Relaxed structures: KBiHf2O6

In KBiHf2O6, every Hf atom was replaced by Ti or Zr. Each began in the structure of KBiHf2O6, and the atoms and the lattice relaxed within its symmetry.

KBiHf2O6 (Fm-3m), unstable to distortion according to a learned potential, relaxed in r2SCAN (our DFT code):
{"group": "Fm-3m", "cell": {"a": 8.212}, "sites": [["Bi", "4b", 0, 0, 0.5], ["Hf", "8c", 0.25, 0.25, 0.25], ["K", "4a", 0, 0, 0], ["O", "24d", 0, 0.25, 0.25]]}

KBiHf2O6 (Fm-3m), unstable to distortion according to a learned potential, relaxed in LDA (VASP):
{"group": "Fm-3m", "cell": {"a": 8.108}, "sites": [["Bi", "4b", 0, 0, 0.5], ["Hf", "8c", 0.25, 0.25, 0.25], ["K", "4a", 0, 0, 0], ["O", "24d", 0, 0.25, 0.25]]}

KBiHf2O6 (Fm-3m), unstable to distortion according to a learned potential, relaxed in r2SCAN+SOC (our DFT code):
{"group": "Fm-3m", "cell": {"a": 8.217}, "sites": [["Bi", "4b", 0, 0, 0.5], ["Hf", "8c", 0.25, 0.25, 0.25], ["K", "4a", 0, 0, 0], ["O", "24d", 0, 0.25, 0.25]]}

KBiTi2O6 (Fm-3m), unstable to distortion according to a learned potential, relaxed in r2SCAN (our DFT code):
{"group": "Fm-3m", "cell": {"a": 7.783}, "sites": [["Bi", "4b", 0, 0, 0.5], ["K", "4a", 0, 0, 0], ["O", "24d", 0, 0.25, 0.25], ["Ti", "8c", 0.25, 0.25, 0.25]]}

KBiTi2O6 (Fm-3m), unstable to distortion according to a learned potential, relaxed in PBE (our DFT code):
{"group": "Fm-3m", "cell": {"a": 7.849}, "sites": [["Bi", "4b", 0, 0, 0.5], ["K", "4a", 0, 0, 0], ["O", "24d", 0, 0.25, 0.25], ["Ti", "8c", 0.25, 0.25, 0.25]]}

KBiTi2O6 (Fm-3m), unstable to distortion according to a learned potential, relaxed in r2SCAN+SOC (our DFT code):
{"group": "Fm-3m", "cell": {"a": 7.788}, "sites": [["Bi", "4b", 0, 0, 0.5], ["K", "4a", 0, 0, 0], ["O", "24d", 0, 0.25, 0.25], ["Ti", "8c", 0.25, 0.25, 0.25]]}

KBiZr2O6 (Fm-3m), unstable to distortion according to a learned potential, relaxed in PBE (our DFT code):
{"group": "Fm-3m", "cell": {"a": 8.327}, "sites": [["Bi", "4b", 0, 0, 0.5], ["K", "4a", 0, 0, 0], ["O", "24d", 0, 0.25, 0.25], ["Zr", "8c", 0.25, 0.25, 0.25]]}

KBiZr2O6 (Fm-3m), unstable to distortion according to a learned potential, relaxed in LDA (VASP):
{"group": "Fm-3m", "cell": {"a": 8.184}, "sites": [["Bi", "4b", 0, 0, 0.5], ["K", "4a", 0, 0, 0], ["O", "24d", 0, 0.25, 0.25], ["Zr", "8c", 0.25, 0.25, 0.25]]}

KBiZr2O6 (Fm-3m), unstable to distortion according to a learned potential, relaxed in r2SCAN+SOC (our DFT code):
{"group": "Fm-3m", "cell": {"a": 8.279}, "sites": [["Bi", "4b", 0, 0, 0.5], ["K", "4a", 0, 0, 0], ["O", "24d", 0, 0.25, 0.25], ["Zr", "8c", 0.25, 0.25, 0.25]]}

KBiTi2O6 (Fm-3m), held on the lattice of KBiHf2O6, relaxed in r2SCAN (our DFT code):
{"group": "Fm-3m", "cell": {"a": 8.213}, "sites": [["Bi", "4b", 0, 0, 0.5], ["K", "4a", 0, 0, 0], ["O", "24d", 0, 0.25, 0.25], ["Ti", "8c", 0.25, 0.25, 0.25]]}

KBiTi2O6 (Fm-3m), held on the lattice of KBiHf2O6, relaxed in PBE (our DFT code):
{"group": "Fm-3m", "cell": {"a": 8.284}, "sites": [["Bi", "4b", 0, 0, 0.5], ["K", "4a", 0, 0, 0], ["O", "24d", 0, 0.25, 0.25], ["Ti", "8c", 0.25, 0.25, 0.25]]}

KBiTi2O6 (Fm-3m), held on the lattice of KBiHf2O6, relaxed in r2SCAN+SOC (our DFT code):
{"group": "Fm-3m", "cell": {"a": 8.217}, "sites": [["Bi", "4b", 0, 0, 0.5], ["K", "4a", 0, 0, 0], ["O", "24d", 0, 0.25, 0.25], ["Ti", "8c", 0.25, 0.25, 0.25]]}
